Relaxed structures from a DFT study of C on O's site in Al2O3 (R-3c)

They can include metastable forms and reference structures, such as a clean host or a free molecule. Learned potentials proposed many of the starting structures, and made any amorphous part.

A periodic cell (Al32CO47, charge -2), relaxed in r2SCAN:
80
Lattice="-4.7595 -8.2436 0 -9.5189 0 0 -4.7595 -2.7479 -8.6638" pbc="T T T"
Al -14.28 -8.249 -8.422
Al -9.521 -8.224 -8.437
Al -11.911 -4.107 -8.394
Al -7.123 -4.113 -8.425
O -8.614 -9.569 -7.671
O -13.588 -4.277 -7.651
O -11.106 -2.622 -7.661
O -13.348 -9.622 -7.591
O -15.918 -8.35 -7.57
O -11.177 -8.341 -7.604
O -13.548 -6.774 -7.588
O -8.789 -6.744 -7.587
O -10.979 -5.49 -7.569
O -6.23 -5.514 -7.605
O -8.779 -4.229 -7.589
O -6.391 -2.628 -7.588
Al -11.905 -6.879 -6.733
Al -7.13 -6.867 -6.737
Al -9.526 -2.751 -6.735
Al -4.688 -2.713 -6.703
Al -11.909 -9.627 -6.263
Al -14.267 -5.454 -6.252
Al -16.664 -9.631 -6.202
Al -9.506 -5.506 -6.249
O -14.938 -9.71 -5.429
O -10.349 -9.67 -5.402
O -12.631 -8.144 -5.421
O -7.867 -8.059 -5.423
O -15.188 -6.861 -5.414
O -10.429 -6.882 -5.419
O -12.627 -5.684 -5.41
O -7.871 -5.598 -5.411
O -5.591 -4.073 -5.433
O -10.177 -4.034 -5.403
C -12.826 -2.749 -5.415
O -8.06 -2.749 -5.416
Al -9.508 -8.286 -4.581
Al -14.268 -8.237 -4.583
Al -11.903 -4.114 -4.633
Al -7.149 -4.114 -4.569
Al -11.889 -6.876 -4.096
Al -7.146 -6.862 -4.101
Al -4.686 -2.783 -4.126
Al -9.526 -2.747 -4.096
O -6.22 -8.25 -3.264
O -11.159 -5.392 -3.264
O -10.99 -8.229 -3.228
O -13.548 -6.998 -3.246
O -8.79 -6.968 -3.246
O -6.418 -5.401 -3.229
O -3.855 -4.172 -3.16
O -8.589 -4.12 -3.242
O -11.105 -2.875 -3.17
O -6.39 -2.87 -3.245
O -8.78 -1.268 -3.243
O -4.069 -1.222 -3.181
Al -9.522 -5.493 -2.411
Al -4.761 -5.518 -2.396
Al -7.124 -1.386 -2.406
Al -2.391 -1.39 -2.437
Al -14.276 -8.257 -1.929
Al -9.523 -8.236 -1.917
Al -11.907 -4.126 -1.949
Al -7.131 -4.124 -1.931
O -12.629 -8.362 -1.087
O -7.865 -8.345 -1.076
O -5.5 -6.761 -1.109
O -10.25 -6.747 -1.09
O -12.806 -5.497 -1.085
O -8.058 -5.498 -1.085
O -10.249 -4.247 -1.079
O -5.5 -4.233 -1.06
O -7.864 -2.649 -1.094
O -3.111 -2.632 -1.082
O -10.446 -1.368 -1.09
O -5.687 -1.38 -1.078
Al -9.522 -2.757 -0.251
Al -11.908 -6.866 -0.22
Al -7.131 -6.871 -0.237
Al -4.757 -2.736 -0.239

A periodic cell (Al32CO47, atomic moments summing to 1.2 μB), relaxed in r2SCAN:
80
Lattice="-4.7595 -8.2436 0 -9.5189 0 0 -4.7595 -2.7479 -8.6638" pbc="T T T"
Al -14.271 -8.238 -8.425
Al -9.526 -8.215 -8.436
Al -11.896 -4.115 -8.419
Al -7.144 -4.115 -8.427
O -8.606 -9.578 -7.656
O -13.358 -9.615 -7.586
O -11.171 -8.354 -7.585
O -15.925 -8.319 -7.6
O -13.545 -6.75 -7.581
O -8.788 -6.74 -7.585
O -10.981 -5.488 -7.571
O -6.21 -5.475 -7.581
O -13.546 -4.216 -7.578
O -8.793 -4.223 -7.581
O -11.153 -2.616 -7.623
O -6.416 -2.629 -7.592
Al -4.761 -2.687 -6.795
Al -11.897 -6.874 -6.736
Al -7.134 -6.83 -6.743
Al -9.528 -2.745 -6.738
Al -11.905 -9.624 -6.261
Al -16.64 -9.526 -6.336
Al -9.52 -5.497 -6.253
Al -14.262 -5.479 -6.249
O -14.996 -9.718 -5.435
O -10.24 -9.734 -5.425
O -12.624 -8.15 -5.413
O -7.867 -8.089 -5.435
O -15.193 -6.859 -5.418
O -10.434 -6.882 -5.415
O -12.626 -5.653 -5.397
O -7.864 -5.592 -5.42
O -10.236 -4.024 -5.398
O -5.48 -4.008 -5.407
C -12.73 -2.749 -5.416
O -8.059 -2.749 -5.416
Al -9.503 -8.263 -4.583
Al -14.28 -8.245 -4.58
Al -7.145 -4.118 -4.571
Al -11.88 -4.215 -4.496
Al -11.894 -6.911 -4.09
Al -7.138 -6.867 -4.097
Al -9.528 -2.753 -4.095
Al -4.762 -2.811 -4.038
O -10.97 -8.267 -3.251
O -6.222 -8.254 -3.262
O -8.785 -6.991 -3.251
O -8.793 -1.275 -3.251
O -4.027 -1.282 -3.254
O -13.548 -7.001 -3.248
O -11.166 -5.422 -3.232
O -6.411 -5.387 -3.248
O -3.846 -4.164 -3.176
O -8.598 -4.126 -3.247
O -11.151 -2.882 -3.209
O -6.416 -2.869 -3.24
Al -9.512 -5.504 -2.407
Al -4.768 -5.527 -2.396
Al -7.145 -1.382 -2.405
Al -2.377 -1.384 -2.413
Al -14.284 -8.254 -1.935
Al -9.52 -8.247 -1.928
Al -11.906 -4.124 -1.891
Al -7.143 -4.124 -1.92
O -12.631 -8.363 -1.097
O -7.87 -8.356 -1.09
O -10.246 -6.758 -1.092
O -5.501 -6.762 -1.101
O -12.823 -5.497 -1.084
O -8.062 -5.497 -1.084
O -10.246 -4.237 -1.077
O -5.501 -4.232 -1.069
O -7.87 -2.638 -1.078
O -3.111 -2.631 -1.071
O -10.441 -1.371 -1.081
O -5.681 -1.378 -1.088
Al -11.907 -6.87 -0.278
Al -7.143 -6.87 -0.248
Al -9.52 -2.747 -0.241
Al -4.765 -2.739 -0.235

A periodic cell (Al32CO47, charge +2), relaxed in r2SCAN:
80
Lattice="-4.7595 -8.2436 0 -9.5189 0 0 -4.7595 -2.7479 -8.6638" pbc="T T T"
Al -9.57 -8.174 -8.464
Al -11.856 -4.189 -8.486
Al -14.277 -8.272 -8.41
Al -7.135 -4.097 -8.437
O -8.615 -9.51 -7.661
O -13.392 -9.642 -7.559
O -11.195 -8.351 -7.58
O -15.938 -8.344 -7.602
O -13.565 -6.699 -7.596
O -8.76 -6.732 -7.598
O -10.966 -5.505 -7.568
O -6.132 -5.422 -7.575
O -8.775 -4.222 -7.586
O -6.425 -2.608 -7.592
O -11.294 -2.809 -7.302
O -13.281 -3.993 -7.214
Al -4.833 -2.549 -6.777
Al -11.904 -6.873 -6.728
Al -7.112 -6.807 -6.746
Al -9.465 -2.79 -6.642
Al -11.926 -9.598 -6.253
Al -16.664 -9.452 -6.302
Al -9.49 -5.532 -6.255
Al -14.267 -5.487 -6.182
C -12.395 -3.207 -6.236
O -15.044 -9.742 -5.412
O -10.2 -9.727 -5.405
O -12.641 -8.165 -5.404
O -7.882 -8.105 -5.405
O -15.2 -6.876 -5.417
O -10.434 -6.892 -5.417
O -12.636 -5.716 -5.379
O -7.828 -5.604 -5.426
O -5.437 -3.939 -5.383
O -8.029 -2.727 -5.384
O -10.093 -4.075 -5.342
Al -14.292 -8.259 -4.561
Al -9.517 -8.227 -4.554
Al -11.789 -4.249 -4.627
Al -7.152 -4.125 -4.559
Al -11.914 -6.914 -4.086
Al -7.14 -6.866 -4.079
Al -9.51 -2.761 -4.051
Al -4.884 -2.757 -3.98
O -11.176 -5.421 -3.252
O -6.416 -5.369 -3.256
O -3.835 -4.096 -3.324
O -11.186 -2.869 -3.288
O -4.023 -1.301 -3.291
O -10.975 -8.261 -3.237
O -6.228 -8.248 -3.246
O -13.558 -7 -3.232
O -8.797 -6.993 -3.23
O -8.597 -4.125 -3.201
O -6.475 -2.848 -3.196
O -8.811 -1.264 -3.225
Al -9.533 -5.514 -2.411
Al -4.77 -5.491 -2.442
Al -2.385 -1.378 -2.427
Al -7.174 -1.347 -2.41
Al -11.928 -4.107 -1.993
Al -14.299 -8.229 -1.917
Al -9.527 -8.243 -1.908
Al -7.168 -4.127 -1.901
O -12.864 -5.439 -1.151
O -7.869 -8.363 -1.094
O -5.512 -6.738 -1.096
O -8.095 -5.502 -1.063
O -10.301 -4.292 -1.111
O -5.506 -4.199 -1.091
O -3.09 -2.628 -1.098
O -5.687 -1.369 -1.06
O -12.631 -8.356 -1.031
O -10.291 -6.807 -1.028
O -7.917 -2.619 -1.024
O -10.409 -1.377 -1.048
Al -7.154 -6.868 -0.254
Al -11.992 -6.774 -0.335
Al -9.603 -2.864 -0.332
Al -4.728 -2.736 -0.235

A periodic cell (Al32CO47, charge +4), relaxed in r2SCAN:
80
Lattice="-4.7595 -8.2436 0 -9.5189 0 0 -4.7595 -2.7479 -8.6638" pbc="T T T"
Al -11.808 -4.273 -8.66
Al -14.272 -8.257 -8.408
Al -9.567 -8.203 -8.423
Al -7.157 -4.101 -8.443
O -11.189 -8.356 -7.554
O -15.942 -8.339 -7.604
O -13.559 -6.651 -7.579
O -8.772 -6.744 -7.588
O -10.974 -5.509 -7.611
O -6.123 -5.398 -7.557
O -8.798 -4.224 -7.576
O -6.481 -2.614 -7.592
O -13.395 -9.614 -7.546
O -8.572 -9.611 -7.52
O -11.226 -2.88 -7.41
O -13.116 -3.921 -7.26
Al -11.895 -6.851 -6.736
Al -7.137 -6.76 -6.747
Al -4.975 -2.587 -6.738
C -12.224 -3.213 -6.58
Al -9.404 -2.77 -6.646
Al -9.519 -5.517 -6.261
Al -11.957 -9.548 -6.239
Al -16.583 -9.317 -6.24
Al -14.293 -5.544 -6.143
O -15.04 -9.736 -5.421
O -10.212 -9.73 -5.386
O -12.662 -8.103 -5.401
O -7.904 -8.068 -5.382
O -15.229 -6.885 -5.404
O -10.457 -6.862 -5.413
O -12.625 -5.59 -5.385
O -7.854 -5.575 -5.43
O -10.234 -4.037 -5.381
O -5.379 -3.923 -5.423
O -8.047 -2.721 -5.379
Al -7.168 -4.122 -4.555
Al -14.298 -8.238 -4.531
Al -9.535 -8.207 -4.549
Al -11.797 -4.257 -4.44
Al -11.917 -6.904 -4.077
Al -7.159 -6.858 -4.054
Al -9.522 -2.749 -4.04
Al -4.894 -2.745 -3.933
O -10.977 -8.258 -3.254
O -6.417 -5.365 -3.263
O -3.833 -4.086 -3.298
O -11.197 -2.87 -3.277
O -4.011 -1.299 -3.304
O -6.23 -8.242 -3.236
O -13.56 -6.979 -3.223
O -8.807 -6.991 -3.222
O -11.191 -5.439 -3.191
O -8.627 -4.136 -3.228
O -6.497 -2.866 -3.226
O -8.824 -1.25 -3.244
Al -7.182 -1.347 -2.49
Al -9.528 -5.521 -2.396
Al -4.787 -5.495 -2.41
Al -2.39 -1.366 -2.416
Al -14.301 -8.232 -1.905
Al -9.518 -8.244 -1.916
Al -11.932 -4.115 -1.909
Al -7.172 -4.144 -1.913
O -7.873 -8.367 -1.092
O -12.88 -5.455 -1.095
O -8.095 -5.498 -1.057
O -10.303 -4.304 -1.087
O -5.509 -4.22 -1.095
O -7.943 -2.645 -1.08
O -3.082 -2.633 -1.075
O -5.658 -1.415 -1.133
O -12.613 -8.369 -1.045
O -10.279 -6.821 -1.016
O -5.493 -6.755 -1.048
O -10.406 -1.375 -1.036
Al -11.969 -6.786 -0.367
Al -7.164 -6.869 -0.255
Al -9.615 -2.865 -0.343
Al -4.718 -2.77 -0.246

A periodic cell (Al32CO47, charge -1, atomic moments summing to 0.5 μB), relaxed in r2SCAN:
80
Lattice="-4.7595 -8.2436 0 -9.5189 0 0 -4.7595 -2.7479 -8.6638" pbc="T T T"
Al -14.276 -8.241 -8.425
Al -9.526 -8.223 -8.435
Al -11.904 -4.11 -8.411
Al -7.129 -4.114 -8.423
O -8.609 -9.576 -7.663
O -13.355 -9.618 -7.591
O -15.919 -8.344 -7.583
O -11.181 -8.34 -7.597
O -13.548 -6.755 -7.582
O -8.788 -6.746 -7.587
O -10.976 -5.485 -7.574
O -6.219 -5.499 -7.591
O -13.558 -4.225 -7.581
O -8.781 -4.23 -7.586
O -11.123 -2.625 -7.645
O -6.408 -2.624 -7.588
Al -11.901 -6.865 -6.734
Al -7.134 -6.862 -6.739
Al -9.518 -2.755 -6.736
Al -4.746 -2.667 -6.715
Al -16.623 -9.606 -6.277
Al -11.923 -9.613 -6.262
Al -9.512 -5.505 -6.254
Al -14.273 -5.464 -6.244
O -14.949 -9.71 -5.433
O -10.329 -9.687 -5.415
O -12.633 -8.129 -5.42
O -7.864 -8.104 -5.43
O -15.194 -6.864 -5.416
O -10.434 -6.878 -5.416
O -12.624 -5.638 -5.403
O -7.874 -5.613 -5.412
O -5.571 -4.055 -5.418
O -10.189 -4.032 -5.399
C -12.794 -2.749 -5.417
O -8.059 -2.749 -5.416
Al -9.514 -8.278 -4.588
Al -14.272 -8.238 -4.578
Al -11.864 -4.135 -4.556
Al -7.164 -4.129 -4.57
Al -11.894 -6.88 -4.094
Al -7.142 -6.877 -4.099
Al -4.746 -2.831 -4.118
Al -9.518 -2.743 -4.097
O -6.217 -8.257 -3.259
O -8.788 -6.986 -3.25
O -4.039 -1.274 -3.252
O -10.978 -8.243 -3.242
O -13.547 -6.996 -3.246
O -11.16 -5.398 -3.249
O -6.421 -5.401 -3.236
O -3.849 -4.165 -3.17
O -8.595 -4.124 -3.242
O -11.122 -2.874 -3.187
O -6.408 -2.874 -3.244
O -8.781 -1.267 -3.246
Al -9.517 -5.501 -2.407
Al -4.766 -5.518 -2.398
Al -7.13 -1.383 -2.41
Al -2.385 -1.388 -2.421
Al -14.276 -8.255 -1.928
Al -9.519 -8.247 -1.934
Al -11.906 -4.126 -1.919
Al -7.136 -4.124 -1.925
O -12.626 -8.363 -1.091
O -7.867 -8.353 -1.089
O -10.245 -6.755 -1.094
O -5.499 -6.761 -1.104
O -12.815 -5.497 -1.084
O -8.062 -5.497 -1.084
O -10.245 -4.24 -1.075
O -5.499 -4.232 -1.065
O -7.867 -2.64 -1.079
O -3.107 -2.632 -1.077
O -10.439 -1.368 -1.077
O -5.679 -1.381 -1.092
Al -11.906 -6.868 -0.25
Al -7.136 -6.87 -0.244
Al -9.519 -2.747 -0.235
Al -4.757 -2.738 -0.241

A periodic cell (Al32CO47, charge +1, atomic moments summing to 0.6 μB), relaxed in r2SCAN:
80
Lattice="-4.7595 -8.2436 0 -9.5189 0 0 -4.7595 -2.7479 -8.6638" pbc="T T T"
Al -9.534 -8.187 -8.459
Al -14.271 -8.25 -8.421
Al -11.825 -4.083 -8.411
Al -7.132 -4.106 -8.438
O -8.609 -9.526 -7.655
O -13.356 -9.605 -7.579
O -15.917 -8.306 -7.605
O -11.176 -8.342 -7.585
O -13.55 -6.679 -7.593
O -8.763 -6.73 -7.597
O -10.963 -5.479 -7.566
O -6.128 -5.425 -7.578
O -8.768 -4.224 -7.592
O -11.103 -2.579 -7.637
O -6.432 -2.61 -7.604
O -13.243 -3.944 -7.074
Al -4.862 -2.507 -6.775
Al -11.894 -6.863 -6.731
Al -7.115 -6.834 -6.741
Al -9.505 -2.756 -6.732
Al -16.637 -9.556 -6.347
Al -11.955 -9.601 -6.253
Al -9.501 -5.515 -6.262
Al -14.267 -5.474 -6.176
C -12.74 -3.109 -5.818
O -15.026 -9.742 -5.422
O -10.275 -9.715 -5.41
O -12.65 -8.161 -5.41
O -7.866 -8.145 -5.432
O -15.2 -6.871 -5.408
O -10.428 -6.894 -5.422
O -12.626 -5.722 -5.367
O -7.854 -5.62 -5.421
O -10.182 -4.048 -5.401
O -5.53 -3.995 -5.37
O -8.065 -2.745 -5.409
Al -14.294 -8.263 -4.566
Al -9.508 -8.251 -4.579
Al -11.827 -4.256 -4.552
Al -7.18 -4.133 -4.553
Al -11.909 -6.929 -4.086
Al -7.136 -6.883 -4.091
Al -9.528 -2.757 -4.094
Al -4.842 -2.809 -4.049
O -8.786 -7.008 -3.254
O -3.852 -4.14 -3.251
O -11.181 -2.884 -3.265
O -4.02 -1.322 -3.315
O -10.975 -8.269 -3.238
O -6.224 -8.265 -3.25
O -13.557 -7.012 -3.233
O -11.17 -5.43 -3.248
O -6.429 -5.391 -3.239
O -8.61 -4.126 -3.225
O -6.459 -2.863 -3.206
O -8.803 -1.279 -3.234
Al -9.523 -5.525 -2.414
Al -4.775 -5.516 -2.418
Al -7.16 -1.368 -2.39
Al -2.39 -1.393 -2.433
Al -11.929 -4.132 -1.952
Al -9.523 -8.25 -1.93
Al -14.286 -8.243 -1.922
Al -7.152 -4.116 -1.902
O -7.865 -8.365 -1.107
O -10.244 -6.764 -1.099
O -5.507 -6.752 -1.097
O -12.834 -5.485 -1.117
O -8.076 -5.485 -1.072
O -10.283 -4.278 -1.111
O -5.497 -4.214 -1.078
O -3.088 -2.634 -1.091
O -5.674 -1.381 -1.089
O -12.641 -8.364 -1.047
O -7.899 -2.605 -1.003
O -10.403 -1.376 -1.043
Al -7.147 -6.86 -0.259
Al -11.905 -6.838 -0.288
Al -9.585 -2.854 -0.332
Al -4.738 -2.734 -0.24

A periodic cell (Al32CO47, charge +3, atomic moments summing to 0.6 μB), relaxed in r2SCAN:
80
Lattice="-4.7595 -8.2436 0 -9.5189 0 0 -4.7595 -2.7479 -8.6638" pbc="T T T"
Al -11.836 -4.221 -8.568
Al -14.272 -8.265 -8.411
Al -9.565 -8.196 -8.439
Al -7.149 -4.106 -8.444
O -13.397 -9.631 -7.554
O -8.594 -9.563 -7.583
O -11.192 -8.356 -7.568
O -15.937 -8.337 -7.608
O -13.562 -6.677 -7.59
O -8.767 -6.741 -7.591
O -10.973 -5.504 -7.585
O -6.126 -5.411 -7.568
O -8.787 -4.225 -7.581
O -6.464 -2.614 -7.599
O -11.279 -2.835 -7.33
O -13.22 -3.95 -7.231
Al -4.919 -2.585 -6.773
Al -11.9 -6.864 -6.733
Al -7.123 -6.787 -6.746
Al -9.434 -2.785 -6.642
C -12.296 -3.263 -6.395
Al -16.605 -9.392 -6.286
Al -9.502 -5.525 -6.256
Al -11.943 -9.574 -6.249
Al -14.278 -5.513 -6.169
O -15.037 -9.738 -5.415
O -10.195 -9.738 -5.402
O -12.649 -8.134 -5.402
O -7.884 -8.1 -5.395
O -15.211 -6.878 -5.412
O -10.443 -6.88 -5.417
O -12.627 -5.651 -5.382
O -7.839 -5.596 -5.426
O -10.149 -4.056 -5.353
O -5.416 -3.931 -5.403
O -8.033 -2.725 -5.382
Al -9.522 -8.221 -4.556
Al -7.157 -4.127 -4.558
Al -14.292 -8.247 -4.547
Al -11.794 -4.24 -4.532
Al -11.913 -6.907 -4.083
Al -7.146 -6.864 -4.067
Al -9.509 -2.757 -4.045
Al -4.891 -2.752 -3.957
O -6.414 -5.368 -3.258
O -3.831 -4.091 -3.317
O -11.191 -2.869 -3.288
O -4.019 -1.301 -3.297
O -10.975 -8.262 -3.247
O -6.227 -8.247 -3.241
O -13.556 -6.988 -3.228
O -8.801 -6.994 -3.23
O -11.183 -5.426 -3.225
O -8.607 -4.131 -3.211
O -6.485 -2.857 -3.209
O -8.815 -1.258 -3.235
Al -9.53 -5.518 -2.406
Al -4.777 -5.494 -2.424
Al -2.389 -1.374 -2.424
Al -7.177 -1.348 -2.446
Al -11.928 -4.111 -1.952
Al -14.298 -8.231 -1.913
Al -9.525 -8.244 -1.913
Al -7.168 -4.134 -1.906
O -7.872 -8.367 -1.096
O -5.503 -6.749 -1.071
O -8.095 -5.5 -1.062
O -12.871 -5.447 -1.123
O -10.3 -4.296 -1.102
O -5.506 -4.212 -1.091
O -3.09 -2.633 -1.089
O -5.676 -1.389 -1.09
O -12.622 -8.362 -1.038
O -10.289 -6.814 -1.023
O -7.927 -2.629 -1.048
O -10.408 -1.375 -1.045
Al -7.162 -6.869 -0.259
Al -11.984 -6.782 -0.345
Al -9.608 -2.863 -0.34
Al -4.726 -2.754 -0.238

A periodic cell (Al32CO47, charge +4), relaxed in r2SCAN:
80
Lattice="-4.7595 -8.2436 0 -9.5189 0 0 -4.7595 -2.7479 -8.6638" pbc="T T T"
Al -14.261 -8.239 -8.406
Al -9.478 -8.182 -8.395
Al -11.858 -4.189 -8.399
Al -7.205 -4.113 -8.397
Al -4.75 -2.748 -8.278
O -13.359 -9.627 -7.582
O -8.58 -9.602 -7.634
O -11.129 -8.368 -7.594
O -15.925 -8.325 -7.607
O -13.532 -6.752 -7.583
O -6.215 -5.452 -7.603
O -13.524 -4.24 -7.637
O -11.21 -2.657 -7.575
O -6.422 -2.636 -7.64
O -8.768 -6.744 -7.535
O -10.965 -5.519 -7.535
O -8.807 -4.226 -7.535
Al -11.887 -6.906 -6.726
Al -7.104 -6.83 -6.731
Al -9.546 -2.737 -6.723
Al -16.672 -9.54 -6.364
Al -11.889 -9.676 -6.302
Al -14.228 -5.453 -6.309
Al -9.52 -5.5 -6.117
O -10.166 -9.889 -5.384
O -15.07 -9.742 -5.445
O -12.59 -8.165 -5.44
O -7.874 -8.164 -5.414
O -10.425 -6.924 -5.377
O -15.184 -6.816 -5.446
O -12.631 -5.581 -5.409
O -7.829 -5.576 -5.384
O -10.312 -4 -5.378
O -5.401 -3.849 -5.438
O -8.061 -2.749 -5.412
C -4.664 -2.747 -5.414
Al -14.28 -8.24 -4.703
Al -9.471 -8.288 -4.514
Al -11.912 -4.202 -4.458
Al -7.131 -4.064 -4.518
Al -11.862 -6.91 -4.092
Al -7.129 -6.833 -4.098
Al -9.547 -2.76 -4.1
O -6.209 -8.22 -3.288
O -13.527 -6.995 -3.288
O -8.809 -1.27 -3.288
O -10.977 -8.287 -3.219
O -8.771 -6.988 -3.241
O -11.166 -5.414 -3.216
O -6.369 -5.37 -3.231
O -8.6 -4.114 -3.241
O -3.82 -4.138 -3.194
O -6.422 -2.859 -3.183
O -11.208 -2.838 -3.246
O -4.009 -1.255 -3.185
Al -4.752 -2.751 -2.543
Al -4.717 -5.558 -2.431
Al -9.502 -5.503 -2.417
Al -7.206 -1.384 -2.428
Al -2.342 -1.306 -2.428
Al -14.275 -8.242 -2.15
Al -9.496 -8.19 -1.908
Al -11.851 -4.165 -1.889
Al -7.187 -4.136 -1.912
O -7.854 -8.369 -1.079
O -10.235 -6.759 -1.074
O -12.834 -5.496 -1.081
O -8.054 -5.495 -1.08
O -10.234 -4.233 -1.085
O -5.434 -4.133 -1.149
O -3.214 -2.654 -1.146
O -7.854 -2.624 -1.083
O -5.61 -1.46 -1.135
O -12.728 -8.342 -1.017
O -5.437 -6.858 -1.014
O -10.371 -1.29 -1.024
Al -11.852 -6.827 -0.271
Al -9.494 -2.8 -0.252
Al -7.188 -6.854 -0.248
Al -4.753 -2.748 -0.008

A periodic cell (Al76CO113, charge -2), relaxed in r2SCAN:
190
Lattice="7.1392 9.6176 4.3319 11.8987 -1.3739 -4.3319 -4.7595 10.9915 -4.3319" pbc="T T T"
O 8.04 11.046 -7.684
O 7.825 8.089 -7.647
O 5.492 9.742 -7.588
Al 7.21 9.661 -6.705
Al 4.741 10.991 -6.264
Al 7.142 6.912 -6.248
Al 9.514 10.979 -6.191
O 8.791 4.198 -5.409
O 6.212 5.489 -5.418
O 10.987 5.485 -5.422
O 4.004 6.743 -5.404
O 8.786 6.677 -5.406
O 6.297 8.288 -5.426
O 11.248 8.335 -5.4
O 1.639 8.351 -5.418
O 3.804 9.616 -5.416
C 8.584 9.618 -5.415
O 1.637 10.885 -5.416
O 6.297 10.947 -5.406
O 11.248 10.901 -5.43
O 4.004 12.491 -5.428
O 8.787 12.559 -5.424
O 6.213 13.744 -5.413
O 10.988 13.754 -5.41
O 8.792 15.037 -5.422
Al 7.138 4.122 -4.576
Al 11.9 4.129 -4.572
Al 4.743 8.244 -4.567
Al -0.01 8.252 -4.57
Al 9.514 8.257 -4.639
Al 7.143 12.322 -4.584
Al 2.374 12.369 -4.573
Al 11.907 12.37 -4.575
Al 9.523 16.497 -4.572
Al 11.886 1.394 -4.114
Al 4.76 5.496 -4.095
Al 9.512 5.498 -4.09
Al -2.396 9.638 -4.058
Al 2.377 9.621 -4.095
Al 7.212 9.574 -4.123
Al 11.892 9.617 -4.093
Al 4.764 13.734 -4.097
Al 9.507 13.745 -4.099
Al 11.914 17.868 -4.077
O 8.049 -0.003 -3.251
O 10.227 1.284 -3.281
O 12.623 2.88 -3.262
O 5.675 4.116 -3.251
O 12.629 5.394 -3.252
O 10.256 6.967 -3.252
O 0.737 9.502 -3.255
O -1.585 11.12 -3.336
O 3.116 11.103 -3.255
O 0.937 12.368 -3.256
O 10.438 12.363 -3.256
O 15.005 15.203 -3.252
O 12.801 16.465 -3.27
O 7.86 2.854 -3.248
O 10.437 4.126 -3.248
O 3.105 5.383 -3.25
O 7.861 5.364 -3.237
O 0.731 6.98 -3.249
O 5.469 6.957 -3.22
O -1.46 8.245 -3.244
O 3.294 8.243 -3.249
O 12.839 8.243 -3.242
O 5.495 9.491 -3.243
O 10.315 9.49 -3.163
O 7.826 11.146 -3.183
O 12.638 11.105 -3.244
O 5.664 12.387 -3.229
O -1.644 13.644 -3.246
O 3.111 13.632 -3.25
O 7.864 13.65 -3.246
O 12.627 13.624 -3.249
O 5.487 15.227 -3.247
O 10.242 15.225 -3.249
O 8.058 16.495 -3.245
O 10.247 17.751 -3.249
O 8.04 8.189 -3.145
Al 4.753 2.747 -2.406
Al 9.518 2.747 -2.407
Al 14.273 2.747 -2.406
Al 7.127 6.849 -2.384
Al -2.392 6.865 -2.398
Al 2.384 6.87 -2.405
Al 11.894 6.876 -2.409
Al -0.007 10.993 -2.405
Al 4.776 10.983 -2.421
Al 9.504 10.972 -2.44
Al 14.278 10.989 -2.406
Al 2.38 15.11 -2.403
Al 7.138 15.115 -2.409
Al 11.9 15.115 -2.405
Al 9.51 19.233 -2.403
Al 4.746 0.004 -1.923
Al 2.382 4.125 -1.933
Al 7.139 4.113 -1.927
Al 11.898 4.122 -1.923
Al 0.009 8.24 -1.924
Al 4.769 8.245 -1.927
Al 9.505 8.234 -1.946
Al 14.279 8.244 -1.926
Al 2.386 12.363 -1.927
Al 7.14 12.37 -1.926
Al 11.891 12.358 -1.929
Al 16.657 12.357 -1.928
Al 0 16.49 -1.923
Al 4.758 16.488 -1.923
Al 9.514 16.485 -1.926
O 4.026 1.504 -1.099
O 1.462 2.766 -1.115
O 6.212 2.751 -1.083
O -0.728 4.019 -1.093
O 4.031 4.02 -1.086
O 8.788 4.012 -1.081
O 1.653 5.609 -1.086
O 6.41 5.594 -1.073
O 11.172 5.603 -1.079
O 15.927 5.612 -1.086
O 3.84 6.869 -1.079
O 8.601 6.851 -1.051
O 13.358 6.875 -1.08
O 1.665 8.125 -1.084
O 11.167 8.116 -1.068
O 15.924 8.133 -1.082
O 4.031 9.726 -1.082
O 8.79 9.729 -1.07
O 13.544 9.727 -1.082
O 1.491 10.991 -1.085
O 6.209 10.993 -1.068
O 10.979 11.001 -1.069
O 15.73 10.983 -1.089
O 4.031 12.254 -1.081
O 8.792 12.264 -1.073
O 13.546 12.251 -1.082
O 11.167 13.846 -1.087
O 1.665 13.857 -1.082
O 6.41 13.856 -1.078
O 3.844 15.11 -1.083
O 8.592 15.116 -1.082
O 1.653 16.373 -1.088
O 6.409 16.376 -1.08
O 4.033 17.964 -1.093
O 6.217 19.226 -1.098
O 6.395 8.119 -1.048
Al 2.365 1.384 -0.221
Al 4.759 5.495 -0.237
Al 9.521 5.491 -0.234
Al 2.382 9.619 -0.242
Al 7.14 9.614 -0.242
Al 11.888 9.615 -0.244
Al 16.664 9.614 -0.238
Al 4.76 13.737 -0.242
Al 9.517 13.74 -0.245
Al 2.38 17.858 -0.241
Al 4.752 2.743 0.243
Al 2.382 6.872 0.24
Al 11.894 6.872 0.239
Al 4.763 10.991 0.234
Al 9.518 10.994 0.226
Al 14.274 10.989 0.239
Al 2.382 15.112 0.243
Al 7.135 15.118 0.239
Al 7.145 6.868 0.25
O 5.488 4.23 1.083
O 3.301 5.498 1.082
O 8.058 5.489 1.091
O 5.489 6.752 1.089
O 10.249 6.753 1.089
O 3.115 8.353 1.083
O 7.868 8.354 1.089
O 12.626 8.356 1.082
O 5.679 9.618 1.083
O 10.438 9.618 1.083
O 3.117 10.879 1.087
O 7.868 10.881 1.077
O 12.626 10.879 1.082
O 5.49 12.481 1.078
O 10.247 12.482 1.077
O 3.302 13.733 1.081
O 8.057 13.748 1.075
O 5.486 15.003 1.082
Al 4.762 8.245 1.931
Al 9.517 8.242 1.939
Al 7.146 12.366 1.916
Al 7.139 9.621 2.408
O 6.208 8.242 3.233
O 8.789 9.506 3.236
O 6.393 11.114 3.214
